Computed properties of AuInBi (P3m1)

The starting structure is that of AuIn2 (Fm-3m), with 1/2 of the In replaced by Bi in one ordered arrangement.

PBEsol: plane-wave DFT, gave the structure
MACE-MPA-0: machine-learned potential, relaxed for itself
r2SCAN: meta-GGA DFT, relaxed for itself

Computing times, on virtual CPUs of a shared AMD EPYC server
Method | k-points | One run
PBEsol | 8×8×3 | 43 s on 1 CPU
r2SCAN | 8×8×3 | 41 s on 1 CPU
HSE06 | 8×8×3 | 64 s on 8 CPUs
MACE-MPA-0 | n/a | under 1 s on 1 CPU
One run is the wall time to compute the 9-atom cell from scratch, at fixed geometry with those k-points, plus any analysis of its bands, orbitals and charges, which differs between methods.

The density of states is a broadened average over interpolated bands, and can be 20% or more from the value at the Fermi level itself.

The crystal is trigonal, P3m1 (No. 156), with a = 4.685 Å, c = 12.203 Å. Its sites are In 1c (2/3, 1/3, 0.0695), 1b (1/3, 2/3, 0.9184), 1a (0, 0, 0.7617); Au 1a (0, 0, 0.9901), 1c (2/3, 1/3, 0.3217), 1b (1/3, 2/3, 0.6901); Bi 1a (0, 0, 0.2330), 1c (2/3, 1/3, 0.5924), 1b (1/3, 2/3, 0.4230).

At 0 K, PBEsol finds no imaginary vibration at the zone centre.

Property | PBEsol | MACE-MPA-0 | r2SCAN
Formation energy (eV/atom) | −0.127 | −0.135 | −0.123
Volume per atom (Å³) | 25.77 | 27.32 | 26.39
Bulk modulus (GPa) | 73 | 53 | 69
Density of states at E_F (states/eV per atom) | 0.40 | n/a | 0.39
Shear modulus (GPa) | 14 | 12 | 12
Debye temperature from elasticity (K) | 126 | 120 | 119
Highest phonon at Γ (cm⁻¹) | 131 | 112 | 127

It has no band gap in PBEsol, and the states at the Fermi level are mainly Bi p and In p. It has none in HSE06 either. With 11×11×4 k-points in place of 8×8×3, PBEsol gives a density of states at E_F of 0.36 states/eV per atom.